Computed properties of TiV2Ta3Ge3 (Amm2)

This crystal was derived from TiTaGe (P-62m) by replacing 66.7% of the Ti by V in an ordered pattern.

How was it computed?
Structure relaxed by r2SCAN in the program VASP. Relaxed separately: PBEsol (VASP), the machine-learned potential MACE-MPA-0 and optPBE-vdW (VASP).

Computing times, on virtual CPUs of a shared Intel Xeon server
Method | k-points | One run
r2SCAN (VASP) | 5×5×8 | not given
r2SCAN (GPAW) | 5×5×8 | 3.8 min on 8 CPUs
PBEsol (VASP) | 5×5×8 | not given
optPBE-vdW (VASP) | 5×5×8 | not given
rSCAN (VASP) | 5×5×8 | not given
MACE-MPA-0 | n/a | under 1 s on 1 CPU
PBEsol+DMFT (w2dynamics) | 10×6×6 | not given
One run is the wall time to compute the 9-atom cell from scratch, at fixed geometry with those k-points, plus any analysis of its bands, orbitals and charges, which differs between methods. DMFT's k-points and times are for primitive cells, which can have fewer atoms, and one run covers its bands and all the iterations of its loop.

r2SCAN tends to overstate a metal's moments. optPBE-vdW is a nonlocal van der Waals functional whose exchange was fitted to molecular dimers. The density of states is a broadened average over interpolated bands, and can be 20% or more from the value at the Fermi level itself. The spins were started parallel, and another order may lie lower.

Where are the atoms?
The crystal is orthorhombic, Amm2 (No. 38), with a = 3.484 Å, b = 11.814 Å, c = 6.863 Å. Its sites are V 4d (0, 0.1286, 0.130); Ti 2a (0, 0, 0.745); Ge 2b (1/2, 0, 0.005), 4d (0, 0.1676, 0.499); Ta 4e (1/2, 0.2955, 0.294), 2b (1/2, 0, 0.406).

What does the calculation predict?
Property | r2SCAN | PBEsol | MACE-MPA-0 | optPBE-vdW
Formation energy (eV/atom) | −0.438 | −0.414 | −0.409 | −0.322
Spin moment per atom (μB) | 0.36 | 0.25 | n/a | 0.27
Volume per atom (Å³) | 15.69 | 15.34 | 15.53 | 15.94
Bulk modulus (GPa) | n/a | n/a | 191 | n/a
Density of states within 0.4 eV of E_F (states/eV per atom) | 0.54 | 0.83 | n/a | 0.82

It has no band gap in r2SCAN, and the states at the Fermi level are mainly V d, Ta d and Ti d. Dynamical mean-field theory (PBEsol+DMFT in w2dynamics; U = 3.7 eV and J = 0.57 eV on Ti d; U = 4.9 eV and J = 0.64 eV on V d) describes the paramagnet at 600 K. Such results depend on U and J. The paramagnet is a metal whose quasiparticles are damped, so its mass enhancement is rough. It has a mass enhancement of 1.4 and unscreened d moments of up to 0.7 μB.

What is known of its stability?
At 0 K, MACE-MPA-0 finds no imaginary vibration in a supercell of 18 atoms. Its r2SCAN energy of mixing from TiTaGe and VTaGe in the P-62m structure is +21 meV/atom.